Relaxed structures: Cu2HgGeSSe3

Films of Cu2HgGeSSe3 with (010) faces were cut to different thicknesses. Each has the bulk's composition, and bare surfaces. Indices refer to the conventional cell of the ordered crystal (Cm). On the tetragonal axes of the simpler crystal in which S and Se aren't told apart, (010) is of the type {110}. The in-plane lattice was held at the bulk's, and all atoms relaxed.

Cu2HgGeSSe3 (Cm), relaxed in PBEsol:
{"group": "Cm", "cell": {"a": 8.011, "b": 8.037, "c": 6.728, "beta": 126.07}, "sites": [["Cu", "4b", 0.0011, 0.2355, 0.9989], ["Ge", "2a", 0.0001, 0, 0.5169], ["Hg", "2a", 0.0083, 0.5, 0.5176], ["S", "2a", 0.4071, 0.5, 0.7799], ["Se", "2a", 0.3732, 0, 0.7957], ["Se", "4b", 0.367, 0.2684, 0.2359]]}

The (010) surface of Cu2HgGeSSe3 (Cm), 4.0 Å film, relaxed in r2SCAN:
8
Lattice="6.819 0.012 0 -1.9916 6.4663 0 0 0 16.786" pbc="T T F"
Se 2.081 4.985 6.412
Cu 3.089 3.085 7.182
Se 1.148 0.494 8.393
S 4.3 1.7 8.393
Hg 4.338 5.104 8.393
Ge 1.321 6.069 8.393
Cu 3.089 3.085 9.604
Se 2.081 4.985 10.374

The (010) surface of Cu2HgGeSSe3 (Cm), 4.0 Å film, relaxed in PBEsol:
8
Lattice="6.7801 -0.0017 0 -1.9932 6.4256 0 0 0 16.786" pbc="T T F"
Se 2.096 4.938 6.41
Cu 3.057 3.03 7.187
Se 1.14 0.519 8.393
S 4.279 1.679 8.393
Hg 4.245 5.117 8.393
Ge 1.294 6.009 8.393
Cu 3.057 3.03 9.599
Se 2.096 4.938 10.376

The (010) surface of Cu2HgGeSSe3 (Cm), 8.0 Å film, relaxed in r2SCAN:
16
Lattice="6.819 0.012 0 -1.9916 6.4663 0 0 0 20.8044" pbc="T T F"
Se 2.406 5.671 6.301
Cu 2.764 3.712 7.349
Se -1.055 6.019 8.049
Ge 1.335 6.396 8.205
S 3.434 2.181 8.667
Hg -1.054 3.644 8.9
Se 2.454 5.392 10.149
Cu 4.764 6.183 10.266
Cu 2.35 2.944 10.539
Se 0.04 2.153 10.656
Hg 3.352 0.417 11.905
S -0.971 5.409 12.137
Ge 5.74 3.169 12.6
Se 3.35 2.792 12.756
Cu 0.351 0.473 13.455
Se -0.008 2.432 14.503

The (010) surface of Cu2HgGeSSe3 (Cm), 8.0 Å film, relaxed in PBEsol:
16
Lattice="6.7801 -0.0017 0 -1.9932 6.4256 0 0 0 20.8044" pbc="T T F"
Se 2.555 5.699 6.401
Cu 2.879 3.743 7.447
Se -1.058 5.954 7.999
Ge 1.329 6.293 8.271
S 3.32 2.144 8.764
Hg 5.521 3.576 8.851
Se 2.424 5.353 10.243
Cu 4.694 6.136 10.169
Se 0.03 2.141 10.561
Cu 2.301 2.924 10.635
Hg 3.127 0.364 11.954
S -1.067 5.358 12.04
Ge 5.716 3.08 12.533
Se 3.329 2.74 12.806
Cu 0.486 0.531 13.357
Se 0.161 2.487 14.404

The (010) surface of Cu2HgGeSSe3 (Cm), 12.1 Å film, relaxed in r2SCAN:
24
Lattice="6.819 0.012 0 -1.9916 6.4663 0 0 0 24.8229" pbc="T T F"
Se 2.354 5.727 6.251
Cu 2.748 3.747 7.215
Se -1.008 6.061 8.189
Ge 1.384 6.397 8.226
S 3.437 2.224 8.518
Hg 5.616 3.614 8.775
Se 2.518 5.56 10.191
Cu 2.378 3.162 10.286
Cu 4.861 6.277 10.404
Se 0.161 2.259 10.561
Se 3.464 2.653 12.411
Ge 5.788 3.253 12.411
S -1.143 5.521 12.411
Hg 1.35 6.434 12.411
Se 0.161 2.259 14.261
Cu 4.861 6.277 14.419
Cu 2.378 3.162 14.537
Se 2.518 5.56 14.632
Hg 5.616 3.614 16.048
S 3.437 2.224 16.305
Se -1.008 6.061 16.634
Ge 1.384 6.397 16.597
Cu 2.748 3.747 17.608
Se 2.354 5.727 18.572

The (010) surface of Cu2HgGeSSe3 (Cm), 12.1 Å film, relaxed in PBEsol:
24
Lattice="6.7801 -0.0017 0 -1.9932 6.4256 0 0 0 24.8229" pbc="T T F"
Se 2.398 5.711 6.3
Cu 2.753 3.755 7.301
Se -1.035 6.018 8.2
Ge 1.367 6.335 8.266
S 3.409 2.208 8.572
Hg 5.553 3.58 8.838
Se 2.498 5.509 10.24
Cu 2.341 3.137 10.306
Cu 4.819 6.197 10.406
Se 0.162 2.212 10.556
Se 3.406 2.63 12.411
Ge 5.749 3.206 12.411
S -1.163 5.504 12.411
Hg 1.287 6.398 12.411
Se 0.162 2.212 14.267
Cu 4.819 6.197 14.417
Cu 2.341 3.137 14.516
Se 2.498 5.509 14.583
Hg 5.553 3.58 15.985
S 3.409 2.208 16.25
Se -1.035 6.018 16.623
Ge 1.367 6.335 16.557
Cu 2.753 3.755 17.522
Se 2.398 5.711 18.523

The (010) surface of Cu2HgGeSSe3 (Cm), 16.1 Å film, relaxed in r2SCAN:
32
Lattice="6.819 0.012 0 -1.9916 6.4663 0 0 0 28.8413" pbc="T T F"
Se 2.391 5.749 6.246
Cu 2.779 3.775 7.235
Se -1.006 6.082 8.118
Ge 1.385 6.431 8.199
S 3.448 2.246 8.546
Hg 5.652 3.657 8.793
Se 2.514 5.554 10.154
Cu 2.36 3.15 10.319
Cu 4.842 6.287 10.323
Se 0.136 2.265 10.577
Hg 3.334 0.006 12.331
S -1.131 5.545 12.319
Ge 5.774 3.283 12.436
Se 3.446 2.68 12.466
Cu 4.824 6.417 14.23
Se 0.15 2.352 14.289
Cu 2.411 3.178 14.611
Se 2.563 5.591 14.552
Ge 3.36 0.044 16.405
Se -0.96 5.907 16.376
S 3.275 2.318 16.522
Hg 5.747 3.245 16.51
Se 2.55 5.504 18.265
Cu 2.428 3.048 18.518
Cu 4.773 6.39 18.523
Se 0.1 2.315 18.687
Hg 3.238 0.418 20.048
S -0.957 5.473 20.295
Ge 5.79 3.204 20.642
Se 3.399 2.855 20.723
Cu 0.366 0.535 21.607
Se -0.023 2.51 22.595

The (010) surface of Cu2HgGeSSe3 (Cm), 16.1 Å film, relaxed in PBEsol:
32
Lattice="6.7801 -0.0017 0 -1.9932 6.4256 0 0 0 28.8413" pbc="T T F"
Se 2.473 5.742 6.335
Cu 2.815 3.79 7.361
Se -1.027 6.039 8.125
Ge 1.371 6.367 8.265
S 3.41 2.225 8.647
Hg 5.569 3.628 8.86
Se 2.495 5.497 10.228
Cu 4.8 6.21 10.32
Cu 2.314 3.122 10.384
Se 0.126 2.223 10.579
S -1.146 5.531 12.312
Hg 3.287 0.001 12.369
Ge 5.731 3.241 12.445
Se 3.387 2.653 12.503
Cu 4.777 6.359 14.209
Se 0.154 2.319 14.303
Se 2.547 5.531 14.538
Cu 2.383 3.147 14.632
Se -1 5.866 16.339
Ge 3.337 0.029 16.396
S 3.241 2.317 16.53
Hg 5.68 3.213 16.473
Se 2.519 5.435 18.262
Cu 2.406 2.998 18.521
Cu 4.707 6.334 18.458
Se 0.101 2.286 18.614
Hg 3.175 0.416 19.981
S -0.976 5.439 20.194
Ge 5.758 3.153 20.577
Se 3.36 2.825 20.716
Cu 0.422 0.578 21.481
Se 0.08 2.53 22.506
